Relaxed structures: Mo4GaGeC2

In Mo4GaGeC2, one Ge atom in 4 was replaced by Si, Zn or Sb. All runs used one cell of 32 atoms, in which the atoms and the lattice relaxed.

Mo4GaGeC2 (P-6m2), relaxed in HSE06:
{"group": "P-6m2", "cell": {"a": 3.08, "c": 12.741}, "sites": [["C", "2i", "2/3", "1/3", 0.2536], ["Ga", "1a", 0, 0, 0], ["Ge", "1d", "1/3", "2/3", 0.5], ["Mo", "2g", 0, 0, 0.3433], ["Mo", "2h", "1/3", "2/3", 0.1669]]}

Si substituting for Ge in Mo4GaGeC2 (P-6m2), 1 in 4, relaxed in r2SCAN:
{"group": "P-6m2", "cell": {"a": 6.202, "c": 12.7}, "sites": [["C", "2i", "2/3", "1/3", 0.2566], ["C", "6n", 0.1659, 0.3318, 0.253], ["Ga", "1c", "1/3", "2/3", 0], ["Ga", "3j", 0.3379, 0.169, 0], ["Ge", "3k", 0.0048, 0.5024, 0.5], ["Mo", "2g", 0, 0, 0.1638], ["Mo", "2h", "1/3", "2/3", 0.3423], ["Mo", "6n", 0.3273, 0.1636, 0.3465], ["Mo", "6n", 0.5021, 0.0041, 0.167], ["Si", "1b", 0, 0, 0.5]]}

Si substituting for Ge in Mo4GaGeC2 (P-6m2), 1 in 4, relaxed in PBEsol:
{"group": "P-6m2", "cell": {"a": 6.142, "c": 12.722}, "sites": [["C", "2i", "2/3", "1/3", 0.2556], ["C", "6n", 0.1661, 0.3322, 0.253], ["Ga", "1c", "1/3", "2/3", 0], ["Ga", "3j", 0.3359, 0.168, 0], ["Ge", "3k", 0.0032, 0.5016, 0.5], ["Mo", "2g", 0, 0, 0.164], ["Mo", "2h", "1/3", "2/3", 0.3422], ["Mo", "6n", 0.3289, 0.1644, 0.3454], ["Mo", "6n", 0.5015, 0.003, 0.1661], ["Si", "1b", 0, 0, 0.5]]}

Si substituting for Ge in Mo4GaGeC2 (P-6m2), 1 in 4, relaxed in HSE06:
{"group": "P-6m2", "cell": {"a": 6.156, "c": 12.701}, "sites": [["C", "2i", "2/3", "1/3", 0.2573], ["C", "6n", 0.1658, 0.3317, 0.2536], ["Ga", "1c", "1/3", "2/3", 0], ["Ga", "3j", 0.3378, 0.1689, 0], ["Ge", "3k", 0.0053, 0.5026, 0.5], ["Mo", "2g", 0, 0, 0.1654], ["Mo", "2h", "1/3", "2/3", 0.3421], ["Mo", "6n", 0.3276, 0.1638, 0.3464], ["Mo", "6n", 0.5022, 0.0045, 0.1686], ["Si", "1b", 0, 0, 0.5]]}

Zn substituting for Ge in Mo4GaGeC2 (P-6m2), 1 in 4, relaxed in r2SCAN:
{"group": "P-6m2", "cell": {"a": 6.18, "c": 12.811}, "sites": [["C", "2i", "2/3", "1/3", 0.247], ["C", "6n", 0.1663, 0.3326, 0.2537], ["Ga", "1c", "1/3", "2/3", 0], ["Ga", "3j", 0.3275, 0.1637, 0], ["Ge", "3k", 0.5008, 0.0017, 0.5], ["Mo", "2g", 0, 0, 0.1677], ["Mo", "2h", "1/3", "2/3", 0.3431], ["Mo", "6n", 0.0049, 0.5025, 0.1623], ["Mo", "6n", 0.3439, 0.172, 0.3415], ["Zn", "1b", 0, 0, 0.5]]}

Zn substituting for Ge in Mo4GaGeC2 (P-6m2), 1 in 4, relaxed in PBEsol:
{"group": "P-6m2", "cell": {"a": 6.123, "c": 12.822}, "sites": [["C", "2i", "2/3", "1/3", 0.2478], ["C", "6n", 0.1664, 0.3327, 0.2533], ["Ga", "1c", "1/3", "2/3", 0], ["Ga", "3j", 0.3295, 0.1648, 0], ["Ge", "3k", 0.5008, 0.0016, 0.5], ["Mo", "2g", 0, 0, 0.1665], ["Mo", "2h", "1/3", "2/3", 0.3428], ["Mo", "6n", 0.0041, 0.502, 0.1624], ["Mo", "6n", 0.3423, 0.1711, 0.3412], ["Zn", "1b", 0, 0, 0.5]]}

Zn substituting for Ge in Mo4GaGeC2 (P-6m2), 1 in 4, relaxed in HSE06:
{"group": "P-6m2", "cell": {"a": 6.135, "c": 12.811}, "sites": [["C", "2i", "2/3", "1/3", 0.2468], ["C", "6n", 0.1663, 0.3325, 0.254], ["Ga", "1c", "1/3", "2/3", 0], ["Ga", "3j", 0.3271, 0.1635, 0], ["Ge", "3k", 0.5008, 0.0017, 0.5], ["Mo", "2g", 0, 0, 0.1687], ["Mo", "2h", "1/3", "2/3", 0.3427], ["Mo", "6n", 0.005, 0.5025, 0.1632], ["Mo", "6n", 0.345, 0.1725, 0.3409], ["Zn", "1b", 0, 0, 0.5]]}

Sb substituting for Ge in Mo4GaGeC2 (P-6m2), 1 in 4, relaxed in r2SCAN:
{"group": "P-6m2", "cell": {"a": 6.223, "c": 12.845}, "sites": [["C", "2i", "2/3", "1/3", 0.2451], ["C", "6n", 0.1677, 0.3355, 0.2521], ["Ga", "1c", "1/3", "2/3", 0], ["Ga", "3j", 0.3277, 0.1639, 0], ["Ge", "3k", 0.5049, 0.0097, 0.5], ["Mo", "2g", 0, 0, 0.1654], ["Mo", "2h", "1/3", "2/3", 0.344], ["Mo", "6n", 0.0061, 0.5031, 0.1623], ["Mo", "6n", 0.3416, 0.1708, 0.3374], ["Sb", "1b", 0, 0, 0.5]]}

Sb substituting for Ge in Mo4GaGeC2 (P-6m2), 1 in 4, relaxed in PBEsol:
{"group": "P-6m2", "cell": {"a": 6.165, "c": 12.851}, "sites": [["C", "2i", "2/3", "1/3", 0.2458], ["C", "6n", 0.1676, 0.3352, 0.2517], ["Ga", "1c", "1/3", "2/3", 0], ["Ga", "3j", 0.3295, 0.1647, 0], ["Ge", "3k", 0.5038, 0.0076, 0.5], ["Mo", "2g", 0, 0, 0.1646], ["Mo", "2h", "1/3", "2/3", 0.343], ["Mo", "6n", 0.005, 0.5025, 0.1622], ["Mo", "6n", 0.3404, 0.1702, 0.3374], ["Sb", "1b", 0, 0, 0.5]]}

Sb substituting for Ge in Mo4GaGeC2 (P-6m2), 1 in 4, relaxed in HSE06:
{"group": "P-6m2", "cell": {"a": 6.174, "c": 12.847}, "sites": [["C", "2i", "2/3", "1/3", 0.2458], ["C", "6n", 0.1678, 0.3355, 0.2526], ["Ga", "1c", "1/3", "2/3", 0], ["Ga", "3j", 0.328, 0.164, 0], ["Ge", "3k", 0.5051, 0.0103, 0.5], ["Mo", "2g", 0, 0, 0.1667], ["Mo", "2h", "1/3", "2/3", 0.3441], ["Mo", "6n", 0.0064, 0.5032, 0.1638], ["Mo", "6n", 0.3409, 0.1705, 0.3373], ["Sb", "1b", 0, 0, 0.5]]}
